Relaxed structures: PbCoS2

In PbCoS2, the spins of the Co atoms were started parallel, alternating in sign from one plane of Co to the next, or absent. The atoms, the lattice and the sizes of the moments relaxed in each state.

PbCoS2 (P4/nmm), spins ferromagnetic, relaxed in PBEsol (VASP):
{"group": "P4/nmm", "origin": 2, "cell": {"a": 4.125, "c": 8.69}, "sites": [["Co", "2c", 0.25, 0.25, 0.903], ["Pb", "2c", 0.25, 0.25, 0.3114], ["S", "2a", 0.25, 0.75, 0], ["S", "2c", 0.25, 0.25, 0.6462]]}

PbCoS2 (P4/nmm), spins alternating (100) planes, relaxed in PBEsol (VASP):
{"group": "P4/nmm", "origin": 2, "cell": {"a": 4.123, "c": 8.693}, "sites": [["Co", "2c", 0.25, 0.25, 0.0974], ["Pb", "2c", 0.25, 0.25, 0.6888], ["S", "2a", 0.25, 0.75, 0], ["S", "2c", 0.25, 0.25, 0.3539]]}

PbCoS2 (P4/nmm), spins alternating (110) planes, relaxed in PBEsol (VASP):
{"group": "P4/nmm", "origin": 2, "cell": {"a": 4.12, "c": 8.707}, "sites": [["Co", "2c", 0.25, 0.25, 0.9026], ["Pb", "2c", 0.25, 0.25, 0.3118], ["S", "2a", 0.25, 0.75, 0], ["S", "2c", 0.25, 0.25, 0.6462]]}

PbCoS2 (P4/nmm), no spin, relaxed in PBEsol (VASP):
{"group": "P4/nmm", "origin": 2, "cell": {"a": 4.124, "c": 8.693}, "sites": [["Co", "2c", 0.25, 0.25, 0.9026], ["Pb", "2c", 0.25, 0.25, 0.3112], ["S", "2a", 0.25, 0.75, 0], ["S", "2c", 0.25, 0.25, 0.6461]]}
